Relaxed structures: MnGeO3

A uniaxial stress strained MnGeO3 along [0001]. Positive strain is tensile. Indices refer to the conventional cell of the ordered crystal (R-3). The atoms and the rest of the lattice relaxed, so that the only stress is the imposed one.

MnGeO3 (R-3), -1.2% uniaxial strain along [0001], spin-polarized, relaxed in r2SCAN (VASP):
{"group": "R-3", "cell": {"a": 5.031, "c": 14.196}, "sites": [["Ge", "6c", 0, 0, 0.1567], ["Mn", "6c", 0, 0, 0.3637], ["O", "18f", 0.0133, 0.3817, 0.4253]]}

MnGeO3 (R-3), -1.2% uniaxial strain along [0001], spin-polarized, relaxed in PBEsol (Quantum ESPRESSO):
{"group": "R-3", "cell": {"a": 5.025, "c": 14.15}, "sites": [["Ge", "6c", 0, 0, 0.1565], ["Mn", "6c", 0, 0, 0.3639], ["O", "18f", 0.0137, 0.6342, 0.4245]]}

MnGeO3 (R-3), -2.4% uniaxial strain along [0001], spin-polarized, relaxed in r2SCAN (VASP):
{"group": "R-3", "cell": {"a": 5.045, "c": 14.024}, "sites": [["Ge", "6c", 0, 0, 0.1562], ["Mn", "6c", 0, 0, 0.3643], ["O", "18f", 0.0135, 0.3822, 0.4248]]}

MnGeO3 (R-3), -2.4% uniaxial strain along [0001], spin-polarized, relaxed in PBEsol (Quantum ESPRESSO):
{"group": "R-3", "cell": {"a": 5.041, "c": 13.978}, "sites": [["Ge", "6c", 0, 0, 0.1561], ["Mn", "6c", 0, 0, 0.3648], ["O", "18f", 0.014, 0.6338, 0.424]]}

MnGeO3 (R-3), -3.6% uniaxial strain along [0001], spin-polarized, relaxed in r2SCAN (VASP):
{"group": "R-3", "cell": {"a": 5.06, "c": 13.851}, "sites": [["Ge", "6c", 0, 0, 0.1558], ["Mn", "6c", 0, 0, 0.3652], ["O", "18f", 0.0138, 0.631, 0.4242]]}

MnGeO3 (R-3), -3.6% uniaxial strain along [0001], spin-polarized, relaxed in PBEsol (Quantum ESPRESSO):
{"group": "R-3", "cell": {"a": 5.057, "c": 13.806}, "sites": [["Ge", "6c", 0, 0, 0.1557], ["Mn", "6c", 0, 0, 0.3659], ["O", "18f", 0.0142, 0.3808, 0.4235]]}

MnGeO3 (R-3), -3.6% uniaxial strain along [0001], other dimensions held, spin-polarized, relaxed in r2SCAN (VASP):
{"group": "R-3", "cell": {"a": 5.017, "c": 13.851}, "sites": [["Ge", "6c", 0, 0, 0.1559], ["Mn", "6c", 0, 0, 0.3645], ["O", "18f", 0.0136, 0.3823, 0.4242]]}

MnGeO3 (R-3), -3.6% uniaxial strain along [0001], other dimensions held, spin-polarized, relaxed in PBEsol (Quantum ESPRESSO):
{"group": "R-3", "cell": {"a": 5.012, "c": 13.806}, "sites": [["Ge", "6c", 0, 0, 0.1558], ["Mn", "6c", 0, 0, 0.3649], ["O", "18f", 0.014, 0.3804, 0.4234]]}
